TaRuCo (P63/mmc)

The starting structure is a calculated one from the Alexandria database (agm005656709).

Method
The geometry is from r2SCAN (VASP, 450 eV cutoff) under symmetry constraints. Single-point runs followed with the hybrid HSE06 (VASP) and RPA@r2SCAN (VASP). Values from PBEsol (GPAW) follow a separate relaxation.

Computing times, on virtual CPUs of a shared Intel Xeon server
Method | k-points | One run
r2SCAN (VASP) | 10×10×7 | not given
r2SCAN (GPAW) | 10×10×7 | 94 s on 8 CPUs
PBEsol (GPAW) | 10×10×7 | 2 min on 2 CPUs
LAK (VASP) | 10×10×7 | not given
r2SCAN-L (VASP) | 10×10×7 | not given
HSE06 (VASP) | 8×8×6 | not given
RPA@r2SCAN (VASP) | n/a | not given
One run is the wall time to compute the 6-atom cell from scratch, at fixed geometry with those k-points, plus any analysis of its bands, orbitals and charges, which differs between methods. HSE06 (VASP) takes its exact exchange from every second k-point along each axis. The RPA's time for a cell covers about twenty starts of its program, on the primitive cell and several k-meshes, which count as one run.

The properties listed below are for a state with no moment on Co. The RPA's numerical error is about 5 meV per atom in a crystal with a clear gap and 15 in one without, or at times three times that, so it doesn't resolve smaller differences. Its formation energies count from magnetic elements whose own energies can be 0.1 to 0.2 eV per atom off. HSE06 tends to make a metal's bands too wide and its moments too large, so a GGA is often nearer to measurement. The density of states is a broadened average over interpolated bands, and can be 20% or more from the value at the Fermi level itself. A review of the runs doubts the density of states, as the average over energy may be far from the value at the Fermi level itself, and can even change the other way.

Structure
The crystal is hexagonal, P63/mmc (No. 194), with a = 4.228 Å, c = 5.289 Å. Its sites are Co 2d (2/3, 1/3, 1/4); Ru 2a (0, 0, 0); Ta 2c (1/3, 2/3, 1/4).

Stability
At 0 K, the machine-learned potential PET-OMat-S finds no imaginary vibration in a supercell of 48 atoms.

Properties
Property | Method and value
Formation energy (eV/atom) | r2SCAN gives −0.238, PBEsol gives −0.293, RPA@r2SCAN gives −0.239
Volume per atom (Å³) | r2SCAN gives 13.65, PBEsol gives 13.49
Density of states at E_F (states/eV per atom) | r2SCAN gives 0.60, HSE06 gives 0.30, PBEsol gives 0.66

It has no band gap in r2SCAN, and the states at the Fermi level are mainly Co d and Ru d. It has none in HSE06 either. The hybrid sX-LDA in the program VASP has no result, as it failed a test of convergence.